Relaxed structures: CsMgIrCl6

In CsMgIrCl6, every Mg atom was replaced by Ni, Cu, Zn or Cd. Each began in the structure of CsMgIrCl6, and the atoms and the lattice relaxed within its symmetry.

CsMgIrCl6 (P312), relaxed in HSEsol (VASP):
{"group": "P312", "cell": {"a": 6.243, "c": 7.811}, "sites": [["Cl", "6l", 0.3704, 0.0182, 0.6719], ["Cs", "1a", 0, 0, 0], ["Ir", "1f", "2/3", "1/3", 0.5], ["Mg", "1d", "1/3", "2/3", 0.5]]}

CsMgIrCl6 (P312), relaxed in vdW-DF-cx (SIESTA):
{"group": "P312", "cell": {"a": 6.255, "c": 7.78}, "sites": [["Cl", "6l", 0.3685, 0.0187, 0.677], ["Cs", "1a", 0, 0, 0], ["Ir", "1f", "2/3", "1/3", 0.5], ["Mg", "1d", "1/3", "2/3", 0.5]]}

CsCdIrCl6 (P312), relaxed in r2SCAN (VASP):
{"group": "P312", "cell": {"a": 6.537, "c": 7.778}, "sites": [["Cd", "1d", "1/3", "2/3", 0.5], ["Cl", "6l", 0.3789, 0.0334, 0.676], ["Cs", "1a", 0, 0, 0], ["Ir", "1f", "2/3", "1/3", 0.5]]}

CsCdIrCl6 (P312), relaxed in HSEsol (VASP):
{"group": "P312", "cell": {"a": 6.487, "c": 7.653}, "sites": [["Cd", "1d", "1/3", "2/3", 0.5], ["Cl", "6l", 0.3801, 0.0339, 0.6763], ["Cs", "1a", 0, 0, 0], ["Ir", "1f", "2/3", "1/3", 0.5]]}

CsCdIrCl6 (P312), relaxed in vdW-DF-cx (SIESTA):
{"group": "P312", "cell": {"a": 6.509, "c": 7.547}, "sites": [["Cd", "1d", "1/3", "2/3", 0.5], ["Cl", "6l", 0.3796, 0.0337, 0.6825], ["Cs", "1a", 0, 0, 0], ["Ir", "1f", "2/3", "1/3", 0.5]]}

CsCdIrCl6 (P312), held on the lattice of CsMgIrCl6, relaxed in PBEsol (VASP):
{"group": "P312", "cell": {"a": 6.257, "c": 7.803}, "sites": [["Cd", "1d", "1/3", "2/3", 0.5], ["Cl", "6l", 0.3704, 0.0323, 0.6782], ["Cs", "1a", 0, 0, 0], ["Ir", "1f", "2/3", "1/3", 0.5]]}
